Computed properties of CaNi2P4 (Fddd)

The starting structure is a calculated one, made by putting other elements into a structure from the Materials Project or the Crystallography Open Database and relaxing it with the learned potential PET-OMat.

Our DFT code relaxed the cell in r2SCAN, with our DFT code's soft PAW datasets, plane waves to 500 eV, Gaussian smearing of 0.1 eV. That geometry also served for the hybrid HSE06 (our DFT code). A copy was also relaxed with PBEsol (our DFT code) and the machine-learned potential SevenNet-l3i5.

Computing times, on virtual CPUs of a shared AMD EPYC server
Method | k-points | One run
r2SCAN (our DFT code) | 7×7×7 | 2.3 min on 1 CPU
r2SCAN (VASP) | 7×7×7 | not given
PBEsol (our DFT code) | 7×7×7 | 70 s on 1 CPU
r2SCAN+rVV10 (our DFT code) | 7×7×7 | 67 s on 2 CPUs
HSE06 (our DFT code) | 7×7×7 | 1.9 min on 12 CPUs
HISS (our DFT code) | 7×7×7 | 91 s on 12 CPUs
SevenNet-l3i5 | n/a | under 1 s on 1 CPU
PBEsol+DMFT (w2dynamics) | 8×8×8 | not given
One run is the wall time to compute the 14-atom cell from scratch, at fixed geometry with those k-points, plus any analysis of its bands, orbitals and charges, which differs between methods. DMFT's k-points and times are for primitive cells, which can have fewer atoms, and one run covers its bands and all the iterations of its loop.

The properties listed below are for a state with no moment on Ni. The formation energy's elemental references include orthorhombic P. HSE06 tends to make a metal's bands too wide and its moments too large, so a GGA is often nearer to measurement. The density of states is a broadened average over interpolated bands, and can be 20% or more from the value at the Fermi level itself.

{"space_group": "Fddd (No. 70, origin choice 1)", "abc_angstrom": [5.133, 9.253, 19.02], "angles": [90, 90, 90], "sites": [["P", "32h", 0.1889, 0.0579, 0.3057], ["Ca", "8b", 0, 0, 0.5], ["Ni", "16g", 0, 0, 0.1208]]}

Property | r2SCAN | HSE06 | PBEsol | SevenNet-l3i5
Formation energy (eV/atom) | −0.696 | n/a | −0.689 | −0.655
Volume per atom (Å³) | 16.13 | n/a | 15.91 | 16.37
Bulk modulus (GPa) | n/a | n/a | 118 | 101
Density of states within 0.4 eV of E_F (states/eV per atom) | 0.37 | 0.26 | 0.38 | n/a
Shear modulus (GPa) | n/a | n/a | 43 | 29
Debye temperature from elasticity (K) | n/a | n/a | 427 | 350
Highest phonon at Γ (cm⁻¹) | n/a | n/a | 487 | 450

It has no band gap in r2SCAN, and the states at the Fermi level are mainly Ni d and P p. It has none in HSE06 or HISS either. Dynamical mean-field theory (PBEsol+DMFT in w2dynamics; U = 8.5 eV and J = 0.93 eV on Ni d; a static U of 2 eV on P p) describes the paramagnet at 600 K. Such results depend on U and J, and some true Mott insulators stay metals. The paramagnet is a Fermi liquid. It has a mass enhancement of 1.2 and no large unscreened d moment.

At 0 K, PBEsol finds no imaginary vibration at the zone centre.